Computed properties of Rb3MnO4 (I-42m)

Rb3MnO4 was modelled from K3MnO4 (I-42m) by replacing K by Rb.

How was it computed?
Structure relaxed by HSE06 in the program VASP. Relaxed separately: r2SCAN (VASP).

Computing times, on virtual CPUs of a shared AMD EPYC server
Method | k-points | One run
HSE06 (VASP) | 3×3×3 | 8.2 min on 16 CPUs
r2SCAN (VASP) | 6×6×6 | 5.3 min on 4 CPUs
TPSS (VASP) | 6×6×6 | 13 min on 2 CPUs
TM (VASP) | 6×6×6 | 8 min on 2 CPUs
DD-RSH-CAM (VASP) | 3×3×3 | 9.8 min on 16 CPUs
One run is the wall time to compute the 8-atom cell from scratch, at fixed geometry with those k-points, plus any analysis of its bands, orbitals and charges, which differs between methods. One run of DD-RSH-CAM (VASP) leaves out the run for its permittivity. Semilocal runs correct the energies, forces and stresses of HSE06 (VASP) for a coarse k-mesh, and a single run's time leaves them out.

A machine-learned potential finds that this structure, once disturbed, distorts and gains at least 31 meV per atom. The formation energy's elemental references include antiferromagnetic fcc Mn. The HSE06 k-mesh is coarse, which can put its gap about 0.05 eV off. The spins were started parallel, and another order may lie lower.

Where are the atoms?
The crystal is tetragonal (I-42m). Its primitive cell in JSON:
{"lattice_angstrom": [[-3.3991, 3.3991, 3.6601], [3.3991, -3.3991, 3.6601], [3.3991, 3.3991, -3.6601]], "species": ["O", "O", "O", "O", "Rb", "Rb", "Rb", "Mn"], "fractional": [[0.5113, 0.5113, 0.2878], [0.4887, 0.7766, 0.0], [0.2234, 0.2234, 0.7122], [0.7766, 0.4887, 0.0], [0.0, 0.0, 0.0], [0.75, 0.25, 0.5], [0.25, 0.75, 0.5], [0.5, 0.5, 0.0]]}

What does the calculation predict?
Property | Method and value
Band gap (eV) | HSE06 gives 3.70, r2SCAN gives 1.95
Formation energy (eV/atom) | HSE06 gives −1.526, r2SCAN gives −1.824
Spin moment per atom (μB) | HSE06 gives 0.25, r2SCAN gives 0.25
Volume per atom (Å³) | HSE06 gives 21.14, r2SCAN gives 20.79

The hybrid DD-RSH-CAM in the program VASP disagrees on the band gap, giving 6.23 eV. PBEsol+DMFT in the program w2dynamics has no result, as its self-consistent loop didn't settle.

What is known of its stability?
At 0 K, the machine-learned potential SevenNet-0+D3(BJ) finds it unstable, with imaginary vibration at the zone centre (down to 62i cm⁻¹).